SnPb3O6 (R3)

This crystal was modelled from Sn2O3 (R-3) by replacing 75% of the Sn by Ge in an ordered pattern, then replacing Ge by Pb.

The geometry is from r2SCAN+rVV10 (VASP, 520 eV cutoff) under symmetry constraints. Single-point runs followed with the hybrid HSE06 (VASP). Values from rev-vdW-DF2 (VASP) follow a separate relaxation.

Computing times, on virtual CPUs of a shared Intel Xeon server
Method | k-points | One run
r2SCAN+rVV10 (VASP) | 6×6×6 | not given
rev-vdW-DF2 (VASP) | 6×6×6 | not given
SCAN (GPAW) | 6×6×6 | 12 min on 6 CPUs
DD-PBE0 (VASP) | 4×4×4 | not given
HSE06 (VASP) | 3×3×3 | not given
One run is the wall time to compute the 10-atom cell from scratch, at fixed geometry with those k-points, plus any analysis of its bands, orbitals and charges, which differs between methods. One run of DD-PBE0 (VASP) leaves out the run for its permittivity. Semilocal runs correct the energies, forces and stresses of HSE06 (VASP) for a coarse k-mesh, and a single run's time leaves them out.

The cell's proportions changed by 22% as it relaxed. Spin-orbit coupling is left out of the properties listed below, though the crystal holds Pb. The HSE06 k-mesh is coarse, which can put its gap about 0.05 eV off.

The crystal is trigonal (R3). Its primitive cell in POSCAR format:
SnPb3O6
1.0
-5.5956 0 0
2.7978 -4.846 0
2.7978 1.6153 6.1195
O Pb Sn
6 3 1
Direct
0.5214 0.9554 0.8111
0.4945 0.0721 0.1892
0.2451 0.2897 0.8111
0.7667 0.6946 0.1892
0.8557 0.566 0.8111
0.117 0.4224 0.1892
0.7568 0.8784 0.6352
0.2432 0.1216 0.3647
0.3279 0.664 0.9919
0.6716 0.3358 0.0075

Sn has 6 O at 2.07 to 2.09 Å.

At 0 K, rev-vdW-DF2 finds no imaginary vibration at the zone centre.

Property | r2SCAN+rVV10 | HSE06 | rev-vdW-DF2
Band gap (eV) | 2.15 | 2.84 | 1.47
Formation energy (eV/atom) | −1.417 | n/a | −1.351
Volume per atom (Å³) | 16.59 | n/a | 16.60
Bulk modulus (GPa) | 53 | n/a | 55
Harmonic-mean electron mass (m_e) | 0.783 | 0.779 | 0.612
Harmonic-mean hole mass (m_e) | 1.18 | 1.12 | 1.23

In r2SCAN+rVV10 the gap is indirect; the valence edge is mainly O p. In Quantum ESPRESSO, rev-vdW-DF2 gives a harmonic-mean electron mass of 0.662 m_e (while in VASP it gives 0.612 m_e).